Relaxed structures: TaMoS2Se2

Biaxial strain was applied to TaMoS2Se2 in the (0001) plane. Positive strain is tensile. Indices refer to the conventional cell of the ordered crystal (P-6m2). The atoms and the rest of the lattice relaxed, so that the only stress is the imposed one.

TaMoS2Se2 (P-6m2), -3% biaxial strain in the (0001) plane, relaxed in PBE+D3(BJ) (GPAW):
{"group": "P-6m2", "cell": {"a": 3.186, "c": 12.464}, "sites": [["Mo", "1b", 0, 0, 0.5], ["S", "2h", "1/3", "2/3", 0.3754], ["Se", "2g", 0, 0, 0.1425], ["Ta", "1c", "1/3", "2/3", 0]]}

TaMoS2Se2 (P-6m2), -1.5% biaxial strain in the (0001) plane, relaxed in PBE+D3(BJ) (GPAW):
{"group": "P-6m2", "cell": {"a": 3.235, "c": 12.4}, "sites": [["Mo", "1b", 0, 0, 0.5], ["S", "2h", "1/3", "2/3", 0.376], ["Se", "2g", 0, 0, 0.1412], ["Ta", "1c", "1/3", "2/3", 0]]}

TaMoS2Se2 (P-6m2), +1.5% biaxial strain in the (0001) plane, relaxed in PBE+D3(BJ) (GPAW):
{"group": "P-6m2", "cell": {"a": 3.334, "c": 12.293}, "sites": [["Mo", "1b", 0, 0, 0.5], ["S", "2h", "1/3", "2/3", 0.3773], ["Se", "2g", 0, 0, 0.1394], ["Ta", "1c", "1/3", "2/3", 0]]}

TaMoS2Se2 (P-6m2), +3% biaxial strain in the (0001) plane, relaxed in PBE+D3(BJ) (GPAW):
{"group": "P-6m2", "cell": {"a": 3.383, "c": 12.245}, "sites": [["Mo", "1b", 0, 0, 0.5], ["S", "2h", "1/3", "2/3", 0.3779], ["Se", "2g", 0, 0, 0.1386], ["Ta", "1c", "1/3", "2/3", 0]]}

TaMoS2Se2 (P-6m2), +3% biaxial strain in the (0001) plane, other dimensions held, relaxed in PBE+D3(BJ) (GPAW):
{"group": "P-6m2", "cell": {"a": 3.383, "c": 12.347}, "sites": [["Mo", "1b", 0, 0, 0.5], ["S", "2h", "1/3", "2/3", 0.3788], ["Se", "2g", 0, 0, 0.1375], ["Ta", "1c", "1/3", "2/3", 0]]}
